Relaxed structures: Ge2Si

The amount of As in strained Ge2Si was varied, by putting it in place of one Ge atom (next to 3 Ge and 1 Si) in cells of 54, 24 and 6 atoms. In each cell the atoms and the lattice normal to the strained plane relaxed.

As substituting for Ge (next to 3 Ge and 1 Si) in Ge2Si (P3m1), under +4.5% of biaxial strain in the (0001) plane ({111} on the underlying cubic axes), 2.78% As, relaxed in PBEsol (GPAW):
{"group": "R3m", "cell": {"a": 12.414, "c": 28.499}, "sites": [["As", "3a", 0, 0, 0.9996], ["Ge", "3a", 0, 0, 0.334], ["Ge", "3a", 0, 0, 0.6672], ["Ge", "9b", 0.1055, 0.5527, 0.6395], ["Ge", "9b", 0.1106, 0.2213, 0.3065], ["Ge", "9b", 0.1107, 0.2214, 0.6396], ["Ge", "9b", 0.1108, 0.2215, 0.886], ["Ge", "9b", 0.1109, 0.5554, 0.8866], ["Ge", "9b", 0.1109, 0.2218, 0.5531], ["Ge", "9b", 0.2217, 0.4433, 0.7765], ["Ge", "9b", 0.2219, 0.1109, 0.7769], ["Ge", "9b", 0.222, 0.111, 0.4435], ["Ge", "18c", 0.0021, 0.335, 0.3342], ["Si", "3a", 0, 0, 0.0849], ["Si", "3a", 0, 0, 0.4184], ["Si", "3a", 0, 0, 0.7517], ["Si", "9b", 0.2212, 0.1106, 0.1949], ["Si", "9b", 0.2219, 0.4439, 0.5282], ["Si", "9b", 0.2222, 0.4444, 0.1948], ["Si", "18c", 0.0002, 0.3339, 0.0852]]}

As substituting for Ge (next to 3 Ge and 1 Si) in Ge2Si (P3m1), under +4.5% of biaxial strain in the (0001) plane ({111} on the underlying cubic axes), 6.25% As, relaxed in PBEsol (GPAW):
{"group": "P3m1", "cell": {"a": 8.276, "c": 9.466}, "sites": [["As", "1a", 0, 0, 0.9994], ["Ge", "1b", "1/3", "2/3", 0.6558], ["Ge", "1b", "1/3", "2/3", 0.9169], ["Ge", "1c", "2/3", "1/3", 0.3316], ["Ge", "3d", 0.0043, 0.5022, 0.0041], ["Ge", "3d", 0.1668, 0.3336, 0.3289], ["Ge", "3d", 0.3318, 0.1659, 0.6577], ["Ge", "3d", 0.3415, 0.1708, 0.9185], ["Si", "1a", 0, 0, 0.255], ["Si", "1c", "2/3", "1/3", 0.5877], ["Si", "3d", 0.1663, 0.3326, 0.5842], ["Si", "3d", 0.5002, 0.0004, 0.2578]]}

As substituting for Ge (next to 3 Ge and 1 Si) in Ge2Si (P3m1), under +4.5% of biaxial strain in the (0001) plane ({111} on the underlying cubic axes), 25% As, relaxed in PBEsol (GPAW):
6
Lattice="4.1379 0 0 -2.0689 3.5835 0 0 0 9.2771" pbc="T T T"
As 0 0 0.011
Si 0 0 2.407
Ge 0 2.389 3.021
Si 0 2.389 5.437
Ge 2.069 1.194 6.079
Ge 2.069 1.194 8.558
